Relaxed structures: In3SbBi2

One point defect at a time was put into In3SbBi2: Bi-on-Sb antisite; Bi vacancy (site 1 of 2). The perfect cell has 24 atoms. Its lattice was held, and the atoms relaxed.

A neutral Bi-on-Sb antisite in In3SbBi2 (P3m1), 24-atom cell, relaxed in PBEsol (VASP):
{"group": "P3m1", "cell": {"a": 9.409, "c": 11.526}, "sites": [["Bi", "1a", 0, 0, 0.0827], ["Bi", "1b", "1/3", "2/3", 0.754], ["Bi", "1c", "2/3", "1/3", 0.4135], ["Bi", "3d", 0.1675, 0.3349, 0.4158], ["Bi", "3d", 0.3341, 0.1671, 0.7515], ["In", "1a", 0, 0, 0.3337], ["In", "1b", "1/3", "2/3", 0.0056], ["In", "1c", "2/3", "1/3", 0.6647], ["In", "3d", 0.1671, 0.3342, 0.6674], ["In", "3d", 0.3386, 0.1693, 0.0035], ["In", "3d", 0.5001, 0.0002, 0.328], ["Sb", "3d", 0.0004, 0.5002, 0.0824]]}

A neutral Bi vacancy (site 1 of 2) in In3SbBi2 (P3m1), 24-atom cell, relaxed in PBEsol (VASP):
{"group": "P3m1", "cell": {"a": 9.409, "c": 11.526}, "sites": [["Bi", "1b", "1/3", "2/3", 0.4222], ["Bi", "3d", 0.3264, 0.1632, 0.4243], ["Bi", "3d", 0.5104, 0.0207, 0.7338], ["In", "1a", 0, 0, 0.0356], ["In", "1b", "1/3", "2/3", 0.6862], ["In", "1c", "2/3", "1/3", 0.3387], ["In", "3d", 0.1666, 0.3331, 0.323], ["In", "3d", 0.2531, 0.1266, 0.6827], ["In", "3d", 0.505, 0.0101, 0.9873], ["Sb", "1c", "2/3", "1/3", 0.088], ["Sb", "3d", 0.1718, 0.3436, 0.0742]]}
